Orthorhombic W2B2C from first principles

W2B2C was derived from W2B3 (Imm2) by replacing 33.3% of the B by C in an ordered pattern.

We optimised the atoms and lattice with plane-wave r2SCAN in VASP, keeping the symmetry. We then ran RPA@r2SCAN (VASP) on the result. For comparison we relaxed it with PBEsol (GPAW) and the machine-learned potential PET-MAD-S 1.6.

Computing times, on virtual CPUs of a shared Intel Xeon server
Method | k-points | One run
r2SCAN (VASP) | 12×12×12 | not given
r2SCAN (GPAW) | 12×12×12 | 4 min on 8 CPUs
PBEsol (GPAW) | 12×12×12 | 2.4 min on 4 CPUs
revTPSS (VASP) | 12×12×12 | not given
RPA@r2SCAN (VASP) | n/a | not given
PET-MAD-S 1.6 | n/a | under 1 s on 1 CPU
One run is the wall time to compute the 5-atom cell from scratch, at fixed geometry with those k-points, plus any analysis of its bands, orbitals and charges, which differs between methods. The RPA's time for a cell covers about twenty starts of its program, on the primitive cell and several k-meshes, which count as one run.

A machine-learned potential finds that this structure, once disturbed, distorts and gains at least 144 meV per atom. The formation energy's elemental references include diamond-cubic C. The RPA's numerical error is about 5 meV per atom in a crystal with a clear gap and 15 in one without, or at times three times that, so it doesn't resolve smaller differences. The density of states is a broadened average over interpolated bands, and can be 20% or more from the value at the Fermi level itself.

The crystal is orthorhombic (Imm2). Its primitive cell in extended XYZ format, in Å:
5
Lattice="0 0 2.9922 -3.1361 0 0 1.568 -5.0968 -1.4961" pbc="T T T"
C -1.568 -0.864 1.496
B 0 -4.298 0
B -1.568 -1.804 0
W -1.568 -5.089 1.496
W 0 -2.611 1.496

At 0 K, PET-MAD-S 1.6 finds it unstable, with imaginary vibration in a supercell of 20 atoms (down to 93i cm⁻¹). In r2SCAN it is unstable against its elements.

Property | r2SCAN | PBEsol | RPA@r2SCAN | PET-MAD-S 1.6
Formation energy (eV/atom) | 0.322 | 0.211 | 0.309 | 0.267
Volume per atom (Å³) | 9.57 | 9.43 | n/a | 9.53
Bulk modulus (GPa) | n/a | n/a | n/a | 311
Density of states within 0.4 eV of E_F (states/eV per atom) | 0.37 | 0.38 | n/a | n/a

It has no band gap in r2SCAN, and the states at the Fermi level are mainly W d.